Relaxed structures: MgTe

In MgTe, one Te atom in 14 was replaced by As or Bi. All runs used one cell of 28 atoms, in which the atoms and the lattice relaxed.

As substituting for Te in MgTe (R-3m), 1 in 14, spin-polarized, relaxed in r2SCAN+D3(BJ):
{"group": "R3", "cell": {"a": 12.205, "c": 21.068}, "sites": [["As", "3a", 0, 0, 0.7592], ["Mg", "3a", 0, 0, 0.1167], ["Mg", "3a", 0, 0, 0.8903], ["Mg", "9b", 0.0461, 0.2276, 0.7805], ["Mg", "9b", 0.0476, 0.2386, 0.5484], ["Mg", "9b", 0.1418, 0.7132, 0.8826], ["Mg", "9b", 0.1433, 0.7141, 0.1158], ["Te", "3a", 0, 0, 0.2533], ["Te", "9b", 0.048, 0.24, 0.4126], ["Te", "9b", 0.0483, 0.2394, 0.92], ["Te", "9b", 0.1427, 0.7152, 0.7467], ["Te", "9b", 0.1442, 0.7138, 0.2536]]}

As substituting for Te in MgTe (R-3m), 1 in 14, spin-polarized, relaxed in rVV10:
{"group": "R3", "cell": {"a": 12.342, "c": 20.92}, "sites": [["As", "3a", 0, 0, 0.7548], ["Mg", "3a", 0, 0, 0.1159], ["Mg", "3a", 0, 0, 0.8865], ["Mg", "9b", 0.0457, 0.2257, 0.7783], ["Mg", "9b", 0.0471, 0.2392, 0.55], ["Mg", "9b", 0.1421, 0.7142, 0.8843], ["Mg", "9b", 0.1431, 0.7138, 0.115], ["Te", "3a", 0, 0, 0.2557], ["Te", "9b", 0.0475, 0.2399, 0.4109], ["Te", "9b", 0.048, 0.2382, 0.9227], ["Te", "9b", 0.1427, 0.7152, 0.745], ["Te", "9b", 0.144, 0.7134, 0.2561]]}

Bi substituting for Te in MgTe (R-3m), 1 in 14, spin-polarized, relaxed in r2SCAN+D3(BJ):
{"group": "R3", "cell": {"a": 12.291, "c": 21.087}, "sites": [["Bi", "3a", 0, 0, 0.2566], ["Mg", "3a", 0, 0, 0.1105], ["Mg", "3a", 0, 0, 0.8817], ["Mg", "9b", 0.0442, 0.8081, 0.5496], ["Mg", "9b", 0.0456, 0.8085, 0.783], ["Mg", "9b", 0.141, 0.4248, 0.8864], ["Mg", "9b", 0.142, 0.4295, 0.1171], ["Te", "3a", 0, 0, 0.7455], ["Te", "9b", 0.0433, 0.809, 0.9191], ["Te", "9b", 0.0457, 0.8095, 0.4124], ["Te", "9b", 0.142, 0.427, 0.7479], ["Te", "9b", 0.1423, 0.432, 0.253]]}

Bi substituting for Te in MgTe (R-3m), 1 in 14, spin-polarized, relaxed in rVV10:
{"group": "R3", "cell": {"a": 12.426, "c": 20.999}, "sites": [["Bi", "3a", 0, 0, 0.7395], ["Mg", "3a", 0, 0, 0.1177], ["Mg", "3a", 0, 0, 0.8882], ["Mg", "9b", 0.0457, 0.2376, 0.5505], ["Mg", "9b", 0.0495, 0.2408, 0.7792], ["Mg", "9b", 0.1415, 0.7107, 0.1161], ["Mg", "9b", 0.142, 0.7127, 0.8848], ["Te", "3a", 0, 0, 0.2566], ["Te", "9b", 0.0434, 0.2348, 0.4118], ["Te", "9b", 0.0482, 0.2391, 0.9212], ["Te", "9b", 0.1422, 0.7099, 0.7459], ["Te", "9b", 0.143, 0.7123, 0.2564]]}
